Relaxed structures: ZrTa2Fe3

In ZrTa2Fe3, the spins of the Fe atoms were started parallel, alternating in sign from one plane of Fe to the next, or absent. Indices refer to the conventional cell of the ordered crystal (P4/mmm). The atoms, the lattice and the sizes of the moments relaxed in each state.

ZrTa2Fe3 (P4/mmm), spins ferromagnetic, relaxed in PBEsol (GPAW):
{"group": "P4/mmm", "cell": {"a": 3.049, "c": 9.329}, "sites": [["Fe", "1d", 0.5, 0.5, 0.5], ["Fe", "2h", 0.5, 0.5, 0.1841], ["Ta", "2g", 0, 0, 0.3363], ["Zr", "1a", 0, 0, 0]]}

ZrTa2Fe3 (started in P4/mmm), spins alternating (100) planes, relaxed in PBEsol (GPAW):
{"group": "Pmmm", "cell": {"a": 3.017, "b": 3.07, "c": 9.355}, "sites": [["Fe", "1h", 0.5, 0.5, 0.5], ["Fe", "2t", 0.5, 0.5, 0.1843], ["Ta", "2q", 0, 0, 0.3364], ["Zr", "1a", 0, 0, 0]]}

ZrTa2Fe3 (P4/mmm), spins alternating (110) planes, relaxed in PBEsol (GPAW):
{"group": "P4/mmm", "cell": {"a": 3.032, "c": 9.417}, "sites": [["Fe", "1d", 0.5, 0.5, 0.5], ["Fe", "2h", 0.5, 0.5, 0.1871], ["Ta", "2g", 0, 0, 0.3373], ["Zr", "1a", 0, 0, 0]]}

ZrTa2Fe3 (P4/mmm), spins alternating (110) planes, relaxed in r2SCAN (VASP):
{"group": "P4/mmm", "cell": {"a": 3.06, "c": 9.538}, "sites": [["Fe", "1d", 0.5, 0.5, 0.5], ["Fe", "2h", 0.5, 0.5, 0.1847], ["Ta", "2g", 0, 0, 0.3373], ["Zr", "1a", 0, 0, 0]]}

ZrTa2Fe3 (P4/mmm), no spin, relaxed in PBEsol (GPAW):
{"group": "P4/mmm", "cell": {"a": 3.001, "c": 9.595}, "sites": [["Fe", "1d", 0.5, 0.5, 0.5], ["Fe", "2h", 0.5, 0.5, 0.1928], ["Ta", "2g", 0, 0, 0.3375], ["Zr", "1a", 0, 0, 0]]}
